Relaxed structures: YNi4Sb2

One point defect at a time was put into YNi4Sb2: Y vacancy; Sb-on-Y antisite; Sb vacancy. The perfect cell has 28 atoms. Its lattice was held, and the atoms relaxed.

A neutral Y vacancy in YNi4Sb2 (P42/mnm), 28-atom cell, relaxed in r2SCAN:
{"group": "Immm", "cell": {"a": 8.018, "b": 10.6, "c": 10.6}, "sites": [["Ni", "8l", 0, 0.2111, 0.3725], ["Ni", "8l", 0, 0.2665, 0.1406], ["Ni", "16o", 0.2461, 0.3637, 0.2716], ["Sb", "4i", 0, 0, 0.2509], ["Sb", "4j", 0, 0.5, 0.2114], ["Sb", "8n", 0.2445, 0.2109, 0], ["Y", "2b", 0, 0.5, 0.5], ["Y", "4f", 0.2323, 0, 0.5]]}

A neutral Y vacancy in YNi4Sb2 (P42/mnm), 28-atom cell, relaxed in PBEsol:
{"group": "Immm", "cell": {"a": 8.012, "b": 10.484, "c": 10.484}, "sites": [["Ni", "8l", 0, 0.1388, 0.2656], ["Ni", "8l", 0, 0.3725, 0.2134], ["Ni", "16o", 0.2453, 0.27, 0.3646], ["Sb", "4g", 0, 0.2492, 0], ["Sb", "4h", 0, 0.2094, 0.5], ["Sb", "8m", 0.2445, 0, 0.209], ["Y", "2b", 0, 0.5, 0.5], ["Y", "4f", 0.2306, 0.5, 0]]}

A neutral Sb-on-Y antisite in YNi4Sb2 (P42/mnm), 28-atom cell, relaxed in r2SCAN:
{"group": "Immm", "cell": {"a": 8.018, "b": 10.6, "c": 10.6}, "sites": [["Ni", "8l", 0, 0.2246, 0.3646], ["Ni", "8l", 0, 0.2704, 0.1346], ["Ni", "16o", 0.2477, 0.3636, 0.2694], ["Sb", "2a", 0, 0, 0], ["Sb", "4i", 0, 0, 0.2805], ["Sb", "4j", 0, 0.5, 0.2166], ["Sb", "8n", 0.2488, 0.2815, 0.5], ["Y", "2b", 0, 0.5, 0.5], ["Y", "4f", 0.2492, 0.5, 0]]}

A neutral Sb-on-Y antisite in YNi4Sb2 (P42/mnm), 28-atom cell, relaxed in PBEsol:
{"group": "Immm", "cell": {"a": 8.012, "b": 10.484, "c": 10.484}, "sites": [["Ni", "8l", 0, 0.1335, 0.2697], ["Ni", "8l", 0, 0.3651, 0.2265], ["Ni", "16o", 0.2482, 0.2694, 0.365], ["Sb", "2a", 0, 0, 0], ["Sb", "4g", 0, 0.2828, 0], ["Sb", "4h", 0, 0.2159, 0.5], ["Sb", "8m", 0.2486, 0.5, 0.2819], ["Y", "2b", 0, 0.5, 0.5], ["Y", "4f", 0.2483, 0, 0.5]]}

A neutral Sb vacancy in YNi4Sb2 (P42/mnm), 28-atom cell, relaxed in r2SCAN:
{"group": "Imm2", "cell": {"a": 8.018, "b": 10.6, "c": 10.6}, "sites": [["Ni", "4d", 0, 0.204, 0.3613], ["Ni", "4d", 0, 0.2096, 0.6205], ["Ni", "4d", 0, 0.2593, 0.8568], ["Ni", "4d", 0, 0.2664, 0.1372], ["Ni", "8e", 0.2447, 0.3668, 0.2653], ["Ni", "8e", 0.2448, 0.358, 0.7317], ["Sb", "2a", 0, 0, 0.7384], ["Sb", "2b", 0, 0.5, 0.1975], ["Sb", "2b", 0, 0.5, 0.779], ["Sb", "8e", 0.2474, 0.212, 0.9957], ["Y", "2a", 0, 0, 0.1327], ["Y", "2b", 0, 0.5, 0.4896], ["Y", "4c", 0.2228, 0, 0.4786]]}

A neutral Sb vacancy in YNi4Sb2 (P42/mnm), 28-atom cell, relaxed in PBEsol:
{"group": "Imm2", "cell": {"a": 8.012, "b": 10.484, "c": 10.484}, "sites": [["Ni", "4d", 0, 0.206, 0.3618], ["Ni", "4d", 0, 0.2115, 0.6215], ["Ni", "4d", 0, 0.2588, 0.8587], ["Ni", "4d", 0, 0.2659, 0.1355], ["Ni", "8e", 0.2435, 0.3667, 0.2637], ["Ni", "8e", 0.2467, 0.3611, 0.7325], ["Sb", "2a", 0, 0, 0.7425], ["Sb", "2b", 0, 0.5, 0.1956], ["Sb", "2b", 0, 0.5, 0.7814], ["Sb", "8e", 0.2484, 0.2114, 0.9959], ["Y", "2a", 0, 0, 0.1239], ["Y", "2b", 0, 0.5, 0.4896], ["Y", "4c", 0.221, 0, 0.4802]]}
